Relaxed structures: Cu2ZnSiS4

The amount of Au in Cu2ZnSiS4 was varied, by putting it in place of one Cu atom in cells of 32 and 16 atoms. In each cell the atoms and the lattice relaxed.

Cu2ZnSiS4 (Pmn21), relaxed in r2SCAN+SOC:
{"group": "Pmn2_1", "cell": {"a": 7.312, "b": 6.41, "c": 6.115}, "sites": [["Cu", "4b", 0.248, 0.1718, 0.0028], ["S", "2a", 0, 0.3554, 0.8767], ["S", "2a", 0, 0.6803, 0.3434], ["S", "4b", 0.2371, 0.8341, 0.874], ["Si", "2a", 0, 0.6703, 0.9925], ["Zn", "2a", 0, 0.3481, 0.4936]]}

Au substituting for Cu in Cu2ZnSiS4 (Pmn21), 12.5% Au, relaxed in r2SCAN:
32
Lattice="0.0003 -6.4489 -6.1595 0.0128 6.4568 -6.1678 7.332 0.0111 -6.1716" pbc="T T T"
Cu 5.509 1.123 -15.432
S 5.406 -1.049 -14.633
S 7.336 2.094 -14.428
Au 1.72 -1.139 -12.509
Cu 5.507 -1.094 -12.359
Si 7.317 2.117 -12.275
Zn 3.697 2.26 -12.287
S 7.325 -2.268 -11.598
S 5.614 -5.368 -11.542
S 5.593 1.048 -11.546
S 1.764 1.183 -11.479
S 7.221 4.088 -11.471
S 3.748 -2.11 -11.298
Cu 5.495 1.111 -9.262
Si 3.703 4.331 -9.252
Zn 7.302 -2.255 -9.249
Si 3.692 -2.13 -9.169
Cu 1.865 1.136 -9.206
Zn 0.013 -2.258 -9.123
S 1.934 5.419 -8.699
S 3.682 -4.152 -8.461
S 1.947 -1.062 -8.467
S 5.421 -1.057 -8.455
S 3.693 2.326 -8.484
Cu 1.825 -1.107 -6.184
Cu 5.521 -1.073 -6.19
Si 0.009 -4.308 -6.1
Zn 3.683 2.251 -6.128
S 1.748 1.081 -5.414
S 3.684 -2.057 -5.229
Cu 1.868 1.189 -3.144
S 0.013 2.045 -2.091

Au substituting for Cu in Cu2ZnSiS4 (Pmn21), 12.5% Au, relaxed in PBEsol:
32
Lattice="-0.001 -6.3887 -6.1147 0.009 6.3948 -6.1211 7.2938 0.0088 -6.1228" pbc="T T T"
Cu 5.472 1.113 -15.314
Zn 7.297 -2.226 -15.188
S 5.381 -1.028 -14.514
S 7.291 2.058 -14.341
Au 1.764 -1.126 -12.372
Cu 5.484 -1.084 -12.267
Si 7.275 2.099 -12.182
Zn 3.675 2.237 -12.195
S 7.287 -2.225 -11.512
S 5.572 -5.337 -11.445
S 5.549 1.027 -11.449
S 1.76 1.161 -11.384
S 7.182 4.08 -11.396
S 3.74 -2.091 -11.234
Zn 7.26 -2.234 -9.18
Cu 5.464 1.102 -9.192
Si 3.673 4.289 -9.177
Si 3.668 -2.113 -9.098
Cu 1.851 1.128 -9.134
S 1.902 5.375 -8.609
S 3.658 -4.143 -8.401
S 1.92 -1.039 -8.397
S 5.399 -1.035 -8.383
S 3.671 2.274 -8.422
Si 0.005 -4.27 -6.058
Cu 1.812 -1.098 -6.139
Cu 5.484 -1.071 -6.142
Zn 3.66 2.214 -6.085
S 1.743 1.056 -5.363
S 3.658 -2.024 -5.207
Cu 1.852 1.173 -3.118
S 0.009 2.014 -2.1

Au substituting for Cu in Cu2ZnSiS4 (Pmn21), 12.5% Au, relaxed in r2SCAN+SOC:
32
Lattice="0.0006 -6.4467 -6.1582 0.0114 6.4535 -6.1653 7.3314 0.0096 -6.169" pbc="T T T"
Cu 5.506 1.12 -15.426
S 5.405 -1.051 -14.629
S 7.334 2.09 -14.424
Au 1.734 -1.135 -12.494
Cu 5.507 -1.094 -12.354
Si 7.317 2.116 -12.271
Zn 3.695 2.258 -12.283
S 7.325 -2.27 -11.593
S 5.613 -5.368 -11.539
S 5.592 1.049 -11.543
S 1.761 1.178 -11.478
S 7.227 4.09 -11.473
S 3.745 -2.109 -11.297
Cu 5.494 1.109 -9.259
Zn 7.302 -2.255 -9.245
Si 3.69 -2.13 -9.167
Cu 1.863 1.133 -9.204
Si 3.699 4.328 -9.246
Zn 0.011 -2.258 -9.125
S 1.931 5.414 -8.684
S 3.68 -4.152 -8.459
S 1.945 -1.063 -8.465
S 5.419 -1.059 -8.453
S 3.691 2.323 -8.482
Cu 1.824 -1.106 -6.182
Cu 5.519 -1.076 -6.187
Si 0.008 -4.308 -6.1
Zn 3.681 2.248 -6.127
S 1.746 1.08 -5.411
S 3.682 -2.057 -5.225
Cu 1.866 1.183 -3.141
S 0.012 2.045 -2.092

Au substituting for Cu in Cu2ZnSiS4 (Pmn21), 12.5% Au, relaxed in HSE06:
32
Lattice="0.0004 -6.5239 -6.1949 0.0064 6.5239 -6.1948 7.3691 0.0035 -6.199" pbc="T T T"
Cu 5.524 1.123 -15.504
S 5.418 -1.09 -14.727
S 7.366 2.111 -14.48
Au 1.774 -1.122 -12.532
Cu 5.535 -1.113 -12.42
Si 7.353 2.132 -12.333
Zn 3.71 2.29 -12.341
S 5.649 -5.426 -11.62
S 7.358 -2.337 -11.65
S 5.627 1.069 -11.621
S 1.752 1.197 -11.557
S 7.28 4.104 -11.545
S 3.761 -2.155 -11.344
Zn 7.338 -2.3 -9.287
Cu 5.514 1.118 -9.304
Si 3.708 4.372 -9.286
Zn 0.005 -2.301 -9.187
Si 3.704 -2.162 -9.216
Cu 1.868 1.138 -9.247
S 1.941 5.449 -8.72
S 3.696 -4.175 -8.503
S 1.961 -1.1 -8.528
S 5.433 -1.094 -8.516
S 3.703 2.374 -8.521
Cu 1.833 -1.13 -6.211
Cu 5.556 -1.098 -6.218
Zn 3.692 2.273 -6.151
Si 0.002 -4.359 -6.136
S 1.738 1.097 -5.452
S 3.705 -2.094 -5.231
Cu 1.874 1.189 -3.149
S 0.008 2.078 -2.085

Au substituting for Cu in Cu2ZnSiS4 (Pmn21), 25% Au, relaxed in r2SCAN:
16
Lattice="-0.0478 -0.0373 6.1764 0.043 6.5233 -0.039 -7.3777 -0.0493 0.0573" pbc="T T T"
Cu -1.824 5.41 -0.01
Si -7.357 2.06 0.146
Zn -3.644 2.26 0.077
S -1.72 1.04 0.806
S -5.579 1.115 0.83
S -0.145 4.085 0.921
S -3.609 4.383 0.985
Cu -1.852 1.088 3.095
Cu -5.499 1.248 3.096
Si -3.571 4.336 3.104
Zn -7.309 4.19 3.369
S -5.32 5.507 3.618
S -3.65 2.338 3.888
S -1.893 5.437 3.887
S -0.019 2.05 4.099
Au -5.977 5.018 5.79

Au substituting for Cu in Cu2ZnSiS4 (Pmn21), 25% Au, relaxed in PBEsol:
16
Lattice="-0.013 -0.0087 6.1546 0.0112 6.4325 -0.0092 -7.3127 -0.013 0.016" pbc="T T T"
Zn -3.618 2.222 0.048
Si -0.013 2.11 0.069
S -1.732 1.018 0.81
S -5.551 1.151 0.839
S -0.123 4.101 0.824
S -3.559 4.318 0.981
Cu -1.834 1.092 3.073
Cu -5.456 1.187 3.089
Si -3.617 4.287 3.118
Zn -0.026 4.157 3.155
S -5.396 5.394 3.653
S -3.629 2.267 3.867
S -1.91 5.381 3.88
S -0.007 2.033 4.061
Au -5.577 5.262 6.009
Cu -1.829 5.34 6.122

Au substituting for Cu in Cu2ZnSiS4 (Pmn21), 25% Au, relaxed in r2SCAN+SOC:
16
Lattice="-0.0478 -0.0374 6.1717 0.0423 6.5203 -0.0391 -7.3778 -0.0484 0.0573" pbc="T T T"
Cu -1.824 5.407 -0.009
Si -7.358 2.061 0.144
Zn -3.647 2.26 0.076
S -1.722 1.042 0.804
S -5.581 1.111 0.827
S -0.141 4.086 0.919
S -3.613 4.384 0.982
Cu -1.854 1.087 3.092
Cu -5.5 1.245 3.092
Si -3.571 4.334 3.102
Zn -7.307 4.191 3.373
S -5.32 5.505 3.621
S -3.651 2.336 3.883
S -1.894 5.434 3.883
S -0.02 2.048 4.093
Au -5.974 5.018 5.79
